Relaxed structures: NbCrAlC

Superlattices of NbCrAlC and MoCrAlC were built with (0001) interfaces. Each has n planes of Nb and then n of Mo, and n was varied. Indices refer to the conventional cell of the ordered crystal (P63mc). Each stands free: its atoms and lattice relaxed, so the two kinds of layer share one in-plane lattice. The two pure crystals are given unstrained, in the same structure.

NbMoCr2Al2C2 (P3m1), 2 + 2 superlattice, relaxed in LDA (VASP):
{"group": "P3m1", "cell": {"a": 2.928, "c": 25.99}, "sites": [["Al", "1a", 0, 0, 0.3761], ["Al", "1a", 0, 0, 0.8833], ["Al", "1c", "2/3", "1/3", 0.1294], ["Al", "1c", "2/3", "1/3", 0.63], ["C", "1b", "1/3", "2/3", 0.2446], ["C", "1b", "1/3", "2/3", 0.4908], ["C", "1b", "1/3", "2/3", 0.7441], ["C", "1b", "1/3", "2/3", 0.9979], ["Cr", "1a", 0, 0, 0.207], ["Cr", "1a", 0, 0, 0.7074], ["Cr", "1c", "2/3", "1/3", 0.454], ["Cr", "1c", "2/3", "1/3", 0.9603], ["Mo", "1a", 0, 0, 0.0455], ["Mo", "1c", "2/3", "1/3", 0.2922], ["Nb", "1a", 0, 0, 0.542], ["Nb", "1c", "2/3", "1/3", 0.7953]]}
